Magnetic moments of KLi6VO6 (R-3m)

The starting structure is that of KLi6BiO6 (R-3m), with Bi replaced by V.

Method
VASP relaxed the atoms and the lattice in PBE+U, with PBE PAW potentials (Li_sv, O, K_sv, V_pv), a 520 eV cutoff, Gaussian smearing of 0.05 eV, U = 3.25 eV on V d and 5×5×5 k-points along the computed cell's own vectors. r2SCAN was run once at that geometry, with no U, from the same starting spins. The spins are collinear and spin–orbit coupling is left out, so no moment has an orbital part. An atom's moment is the part within a sphere round it, so the atoms' moments needn't add up to the cell's.

Computing times, on virtual CPUs of a shared Intel Xeon server
Method | k-points | Work | Runs | Total CPU time
PBE+U (VASP) | 5×5×5 | 1 cell of 14 atoms, relaxed | 6 | 78 min
r2SCAN (VASP) | 5×5×5 | 1 cell of 14 atoms, fixed geometry | 1 | 6.1 min
A total includes any relaxation, mostly from another method's geometry, and further runs for band edges, spin states, other properties or references, whose cells and meshes can differ.

The PBE+U formation energy is against the pure elements, each relaxed by the same method but with no U on V. It includes the fitted corrections of Wang et al. (2021) that the Materials Project uses: −0.687 eV for each O and −1.700 eV for each V. In a test on known compounds, such values lay typically 0.05 eV per atom from measured enthalpies, and over 0.18 in one case of ten. It doesn't show whether the crystal is stable against other compounds.

Structure
The crystal is trigonal (R-3m). Its 14-atom cell in POSCAR format:
KLi6VO6
1.0
4.0655 2.3472 2.3715
-4.0655 2.3472 2.3715
0 -4.6945 2.3715
Li O K V
6 6 1 1
Direct
0.3384 0.6616 0
0 0.3384 0.6616
0.3384 0 0.6616
0 0.6616 0.3384
0.6616 0.3384 0
0.6616 0 0.3384
0.9244 0.2677 0.2677
0.2677 0.2677 0.9244
0.7323 0.0756 0.7323
0.0756 0.7323 0.7323
0.7323 0.7323 0.0756
0.2677 0.9244 0.2677
0.5 0.5 0.5
0 0 0

Spin moments in μB, in the same order of atoms:
PBE+U: 0.00 0.00 0.00 0.00 0.00 0.00 0.00 0.00 0.00 0.00 0.00 0.00 0.00 0.00
r2SCAN: 0.00 0.00 0.00 0.00 0.00 0.00 0.00 0.00 0.00 0.00 0.00 0.00 0.00 0.00

Results
Net spin moment of the 14-atom cell: PBE+U gives 0.00 μB, r2SCAN gives 0.00 μB
Formation energy: PBE+U gives −2.210 eV/atom
Volume: PBE+U gives 9.70 Å³ per atom

In PBE+U the state given has no atom with a moment of 0.1 μB or more, and a gap at the computed k-points. Its spins started with sizes of 3 μB on V. The crystal was first relaxed from a start with parallel spins, and two other patterns of signs were then tried at that geometry. Both ended with much the same moments as the first. An order that wasn't tried may lie lower. The relaxation kept the symmetry of the atoms and their starting spins. Any distortions of under 0.02 Å were then averaged out.